Relaxed structures: InAlPAs

In InAlPAs, every In atom was replaced by Ga or Sb. Each began in the structure of InAlPAs, and the atoms and the lattice relaxed within its symmetry.

GaAlPAs (Cm), relaxed in r2SCAN (VASP):
{"group": "Cm", "cell": {"a": 17.149, "b": 3.936, "c": 7.871, "beta": 103.28}, "sites": [["Al", "2a", 0.0024, 0, 0.4954], ["Al", "2a", 0.3328, 0, 0.6674], ["Al", "2a", 0.3376, 0, 0.1681], ["As", "2a", 0.2484, 0, 0.8769], ["As", "2a", 0.2499, 0, 0.3724], ["As", "2a", 0.4186, 0.5, 0.7089], ["Ga", "2a", 0.0018, 0, 0.0065], ["Ga", "2a", 0.1618, 0.5, 0.8322], ["Ga", "2a", 0.1637, 0.5, 0.3305], ["P", "2a", 0.0819, 0.5, 0.043], ["P", "2a", 0.0827, 0.5, 0.5392], ["P", "2a", 0.4185, 0.5, 0.2094]]}

GaAlPAs (Cm), relaxed in PBEsol (VASP):
{"group": "Cm", "cell": {"a": 17.138, "b": 3.933, "c": 7.865, "beta": 103.28}, "sites": [["Al", "2a", 0.1622, 0.5, 0.8321], ["Al", "2a", 0.1673, 0.5, 0.3323], ["Al", "2a", 0.4974, 0.5, 0.5048], ["As", "2a", 0.0811, 0, 0.2905], ["As", "2a", 0.2503, 0.5, 0.628], ["As", "2a", 0.2522, 0.5, 0.123], ["Ga", "2a", 0.3364, 0, 0.6698], ["Ga", "2a", 0.3387, 0, 0.1676], ["Ga", "2a", 0.498, 0.5, 0.9932], ["P", "2a", 0.0812, 0, 0.7911], ["P", "2a", 0.4169, 0, 0.4608], ["P", "2a", 0.4183, 0, 0.9568]]}

SbAlPAs (Cm), unstable to distortion according to a learned potential, relaxed in PBEsol (VASP):
{"group": "Cm", "cell": {"a": 19.497, "b": 3.941, "c": 8.014, "beta": 110.99}, "sites": [["Al", "2a", 0.3321, 0, 0.5386], ["Al", "2a", 0.3422, 0, 0.0337], ["Al", "2a", 0.4937, 0.5, 0.4432], ["As", "2a", 0.2515, 0, 0.715], ["As", "2a", 0.2599, 0, 0.2075], ["As", "2a", 0.4222, 0.5, 0.1099], ["P", "2a", 0.0582, 0.5, 0.5835], ["P", "2a", 0.0799, 0.5, 0.1357], ["P", "2a", 0.4007, 0.5, 0.5733], ["Sb", "2a", 0.0106, 0, 0.9184], ["Sb", "2a", 0.1701, 0.5, 0.4939], ["Sb", "2a", 0.1789, 0.5, 0.9974]]}

GaAlPAs (Cm), held on the lattice of InAlPAs, relaxed in r2SCAN (VASP):
{"group": "Cm", "cell": {"a": 17.85, "b": 4.079, "c": 8.195, "beta": 103.37}, "sites": [["Al", "2a", 0.0022, 0, 0.4953], ["Al", "2a", 0.333, 0, 0.6673], ["Al", "2a", 0.3374, 0, 0.1684], ["As", "2a", 0.2488, 0, 0.8766], ["As", "2a", 0.2501, 0, 0.373], ["As", "2a", 0.4183, 0.5, 0.7085], ["Ga", "2a", 0.0015, 0, 0.0063], ["Ga", "2a", 0.162, 0.5, 0.8323], ["Ga", "2a", 0.1638, 0.5, 0.3306], ["P", "2a", 0.082, 0.5, 0.0432], ["P", "2a", 0.0823, 0.5, 0.5387], ["P", "2a", 0.4186, 0.5, 0.2099]]}

GaAlPAs (Cm), held on the lattice of InAlPAs, relaxed in PBEsol (VASP):
{"group": "Cm", "cell": {"a": 17.792, "b": 4.077, "c": 8.183, "beta": 103.36}, "sites": [["Al", "2a", 0.0025, 0, 0.4951], ["Al", "2a", 0.3328, 0, 0.6672], ["Al", "2a", 0.3376, 0, 0.1685], ["As", "2a", 0.2484, 0, 0.8767], ["As", "2a", 0.2497, 0, 0.3726], ["As", "2a", 0.4186, 0.5, 0.7091], ["Ga", "2a", 0.0017, 0, 0.0066], ["Ga", "2a", 0.1618, 0.5, 0.8324], ["Ga", "2a", 0.1635, 0.5, 0.3302], ["P", "2a", 0.0818, 0.5, 0.0432], ["P", "2a", 0.0827, 0.5, 0.5389], ["P", "2a", 0.4189, 0.5, 0.2095]]}
